Computed properties of NiCdIn8 (C222)

The starting structure is that of AuSn4 (Aea2), with Sn replaced by In and Au replaced by equal parts of Ni and Cd in one ordered arrangement.

We optimised the atoms and lattice with plane-wave PBEsol in VASP, keeping the symmetry. For comparison we relaxed it with the machine-learned potential SevenNet-l3i5.

Computing times, on virtual CPUs of a shared server
Method | k-points | One run
PBEsol (VASP) | 6×6×5 | not given
r2SCAN (GPAW) | 6×6×5 | 7.5 min on 8 CPUs
SevenNet-l3i5 | n/a | under 1 s on 1 CPU
One run is the wall time to compute the 10-atom cell from scratch, at fixed geometry with those k-points, plus any analysis of its bands, orbitals and charges, which differs between methods.

The density of states is a broadened average over interpolated bands, and can be 20% or more from the value at the Fermi level itself. The properties listed below are for a state with no moment on Ni.

The crystal is orthorhombic (C222). Its primitive cell in extended XYZ format, in Å:
10
Lattice="3.3348 -5.5449 -0.0001 3.3348 5.5449 -0.0001 0.0002 0 6.4339" pbc="T T T"
Ni 3.335 5.456 0
Cd 3.335 -0.089 3.217
In 4.565 1.257 5.509
In 2.104 1.257 0.925
In 4.183 -4.095 4.45
In 2.487 -4.095 1.984
In 2.487 3.917 4.45
In 4.183 3.917 1.984
In 2.104 -1.435 5.509
In 4.565 -1.435 0.925

At 0 K, SevenNet-l3i5 finds almost no stiffness against one strain.

Property | Method and value
Formation energy (eV/atom) | PBEsol gives −0.003, SevenNet-l3i5 gives −0.056
Volume per atom (Å³) | PBEsol gives 23.79, SevenNet-l3i5 gives 25.20
Density of states at E_F (states/eV per atom) | PBEsol gives 0.43

It has no band gap in PBEsol.